Relaxed structures: TaNb2VO10

A uniaxial stress strained TaNb2VO10 along [010]. Positive strain is tensile. Indices refer to the conventional cell of the ordered crystal (Pm). The atoms and the rest of the lattice relaxed, so that the only stress is the imposed one.

TaNb2VO10 (Pm), -2.4% uniaxial strain along [010], relaxed in PBE (VASP):
{"group": "Pm", "cell": {"a": 4.004, "b": 3.702, "c": 12.928, "beta": 90.05}, "sites": [["Nb", "1a", 0.9273, 0, 0.848], ["Nb", "1b", 0.0634, 0.5, 0.3641], ["O", "1a", 0.0061, 0, 0.6766], ["O", "1a", 0.4822, 0, 0.8484], ["O", "1a", 0.4858, 0, 0.1444], ["O", "1a", 0.9858, 0, 0.9953], ["O", "1a", 0.9975, 0, 0.3179], ["O", "1b", 0.0012, 0.5, 0.1891], ["O", "1b", 0.0086, 0.5, 0.5111], ["O", "1b", 0.4949, 0.5, 0.6481], ["O", "1b", 0.5094, 0.5, 0.3637], ["O", "1b", 0.9982, 0.5, 0.8041], ["Ta", "1a", 0.9456, 0, 0.1427], ["V", "1b", 0.0941, 0.5, 0.6464]]}

TaNb2VO10 (Pm), -1.2% uniaxial strain along [010], relaxed in PBE (VASP):
{"group": "Pm", "cell": {"a": 4.0, "b": 3.747, "c": 12.839, "beta": 90.0}, "sites": [["Nb", "1a", 0.9273, 0, 0.1531], ["Nb", "1b", 0.0636, 0.5, 0.6371], ["O", "1a", 0.0002, 0, 0.6814], ["O", "1a", 0.0087, 0, 0.3236], ["O", "1a", 0.4817, 0, 0.1524], ["O", "1a", 0.4852, 0, 0.8541], ["O", "1a", 0.9858, 0, 0.0047], ["O", "1b", 0.0083, 0.5, 0.4889], ["O", "1b", 0.4952, 0.5, 0.3513], ["O", "1b", 0.5101, 0.5, 0.6375], ["O", "1b", 0.9954, 0.5, 0.1952], ["O", "1b", 0.9985, 0.5, 0.8117], ["Ta", "1a", 0.9459, 0, 0.8563], ["V", "1b", 0.0941, 0.5, 0.3528]]}

TaNb2VO10 (Pm), +1.2% uniaxial strain along [010], relaxed in PBE (VASP):
{"group": "Pm", "cell": {"a": 3.99, "b": 3.838, "c": 12.679, "beta": 90.08}, "sites": [["Nb", "1a", 0.9287, 0, 0.1553], ["Nb", "1b", 0.0624, 0.5, 0.6393], ["O", "1a", 0.004, 0, 0.6798], ["O", "1a", 0.0121, 0, 0.324], ["O", "1a", 0.482, 0, 0.154], ["O", "1a", 0.4858, 0, 0.8514], ["O", "1a", 0.9873, 0, 0.0045], ["O", "1b", 0.0062, 0.5, 0.489], ["O", "1b", 0.4946, 0.5, 0.35], ["O", "1b", 0.5098, 0.5, 0.6396], ["O", "1b", 0.9912, 0.5, 0.1939], ["O", "1b", 0.9953, 0.5, 0.8132], ["Ta", "1a", 0.9482, 0, 0.8545], ["V", "1b", 0.0926, 0.5, 0.3514]]}

TaNb2VO10 (Pm), +2.4% uniaxial strain along [010], relaxed in PBE (VASP):
{"group": "Pm", "cell": {"a": 3.986, "b": 3.884, "c": 12.605, "beta": 90.11}, "sites": [["Nb", "1a", 0.9295, 0, 0.1563], ["Nb", "1b", 0.0616, 0.5, 0.6404], ["O", "1a", 0.0055, 0, 0.679], ["O", "1a", 0.0134, 0, 0.3241], ["O", "1a", 0.4823, 0, 0.1547], ["O", "1a", 0.4864, 0, 0.8501], ["O", "1a", 0.9883, 0, 0.0044], ["O", "1b", 0.0048, 0.5, 0.4891], ["O", "1b", 0.494, 0.5, 0.3495], ["O", "1b", 0.5094, 0.5, 0.6407], ["O", "1b", 0.9894, 0.5, 0.1933], ["O", "1b", 0.9941, 0.5, 0.814], ["Ta", "1a", 0.9496, 0, 0.8536], ["V", "1b", 0.0917, 0.5, 0.3508]]}

TaNb2VO10 (Pm), +2.4% uniaxial strain along [010], other dimensions held, relaxed in PBE (VASP):
{"group": "Pm", "cell": {"a": 3.995, "b": 3.884, "c": 12.757, "beta": 90.04}, "sites": [["Nb", "1a", 0.9326, 0, 0.1555], ["Nb", "1b", 0.0591, 0.5, 0.64], ["O", "1a", 0.0045, 0, 0.6797], ["O", "1a", 0.0109, 0, 0.3231], ["O", "1a", 0.4861, 0, 0.1539], ["O", "1a", 0.4895, 0, 0.8509], ["O", "1a", 0.9887, 0, 0.0042], ["O", "1b", 0.0053, 0.5, 0.4893], ["O", "1b", 0.4902, 0.5, 0.35], ["O", "1b", 0.5061, 0.5, 0.6401], ["O", "1b", 0.9905, 0.5, 0.1938], ["O", "1b", 0.9956, 0.5, 0.8135], ["Ta", "1a", 0.9523, 0, 0.8545], ["V", "1b", 0.0886, 0.5, 0.3517]]}
